Triclinic Hf4NbVSe6Te6 from first principles

This crystal was derived from Hf2TaSe3Te3 (Cm; itself made from HfSe2 by substitution) by replacing 50% of the Ta by Nb in an ordered pattern, then replacing Ta by V.

The geometry is from rVV10 (our DFT code, 420 eV cutoff). Single-point runs followed with the hybrid HSE06 (our DFT code). Values from r2SCAN+rVV10 (our DFT code) follow a separate relaxation.

Computing times, on virtual CPUs of a shared AMD EPYC server
Method | k-points | One run
rVV10 (our DFT code) | 5×5×4 | 2.6 min on 12 CPUs
r2SCAN+rVV10 (our DFT code) | 5×5×4 | 1.8 min on 16 CPUs
HSE06 (our DFT code) | 5×5×4 | 11 min on 16 CPUs
One run is the wall time to compute the 18-atom cell from scratch, at fixed geometry with those k-points, plus any analysis of its bands, orbitals and charges, which differs between methods.

HSE06 tends to make a metal's bands too wide and its moments too large, so a GGA is often nearer to measurement. The density of states is a broadened average over interpolated bands, and can be 20% or more from the value at the Fermi level itself. The spins were started parallel, and another order may lie lower. The geometry comes from the rVV10 functional, which tends to make lattice constants too large, by up to about 3%.

Method | Formation energy (eV/atom) | Spin moment per atom (μB) | Volume per atom (Å³) | Density of states within 0.4 eV of E_F (states/eV per atom)
rVV10 | −0.815 | 0.11 | 27.66 | 0.44
HSE06 | n/a | 0.12 | n/a | 0.14
r2SCAN+rVV10 | −1.048 | 0.12 | 27.22 | 0.29

It has no band gap in rVV10. It has none in HSE06 either. In VASP, rVV10 converged to another spin state.

Triclinic, P1 (No. 1), with a = 7.589 Å, b = 7.618 Å, c = 10.110 Å, α = 100.9°, β = 112.0°, γ = 104.5°
Se (0.242, 0.858, 0.1933), (0.239, 0.358, 0.1933), (0.766, 0.316, 0.4832), (0.766, 0.808, 0.4829), (0.249, 0.193, 0.5256), (0.250, 0.695, 0.5265)
Te (0.272, 0.536, 0.8576), (0.267, 0.027, 0.8572), (0.725, 0.967, 0.1375), (0.722, 0.463, 0.1347), (0.735, 0.630, 0.7875), (0.726, 0.129, 0.7876)
Hf (0.008, 0.001, 0.0080), (0.009, 0.506, 0.0072), (0.012, 0.342, 0.3495), (0.009, 0.838, 0.3523)
Nb (0.004, 0.171, 0.6645)
V (0.000, 0.662, 0.6515)